Cubic Nd6Ni13Al4 from first principles

The starting structure is that of Y6Pt13Ga4 (Im-3m), with Y replaced by Nd, Pt replaced by Ni, and Ga replaced by Al.

Method
VASP relaxed the atoms and the lattice in PBE, with PBE PAW potentials (Al, Ni_pv, Nd_3), a 520 eV cutoff, Gaussian smearing of 0.1 eV and 4×4×4 k-points along the computed cell's own vectors. The spins are collinear and spin–orbit coupling is left out, so no moment has an orbital part. An atom's moment is the part within a sphere round it, so the atoms' moments needn't add up to the cell's.

Computing times, on virtual CPUs of a shared server
Method | k-points | Work | Runs | Total CPU time
PBE (VASP) | 4×4×4 | 1 cell of 23 atoms, relaxed | 4 | 4.7 h
A total includes any relaxation, mostly from another method's geometry, and further runs for band edges, spin states, other properties or references, whose cells and meshes can differ.

The 4f electrons of Nd are frozen in the core, as in Nd³⁺, so no computed moment includes theirs. By Hund's rules the free ion has 3.27 μB, from spin and orbit together, and a crystal's field can lower that. The PBE formation energy is against the pure elements, each relaxed by the same method, and has no fitted corrections. In a test on known compounds, such values lay typically 0.05 eV per atom from measured enthalpies, and over 0.18 in one case of ten. It doesn't show whether the crystal is stable against other compounds.

Structure
The crystal is cubic, Im-3m (No. 229), with a = 9.153 Å. These and the sites are of the conventional cell, and the computed one has 23 atoms.

Element | Site | Position | Spin moment in PBE, without the 4f electrons of Nd (μB)
Al | 8c | 1/4, 1/4, 1/4 | 0.00
Ni | 2a | 0, 0, 0 | 0.00
Ni | 24h | 0, 0.3287, 0.3287 | 0.00
Nd | 12e | 0, 0, 0.3004 | 0.00

Results
Property | Method and value
Net spin moment of the 23-atom cell, without the 4f electrons of Nd | PBE gives 0.00 μB
Formation energy | PBE gives −0.441 eV/atom
Volume | PBE gives 16.67 Å³ per atom

In PBE the state given has no atom with a moment of 0.1 μB or more, and no gap or one of under 0.1 eV. Its spins started with sizes of 1.5 μB on Ni. The crystal was first relaxed from a start with parallel spins, and two other patterns of signs were then tried at that geometry. Both ended with much the same moments as the first. An order that wasn't tried may lie lower. The relaxation kept the symmetry of the atoms and their starting spins. Any distortions of under 0.02 Å were then averaged out.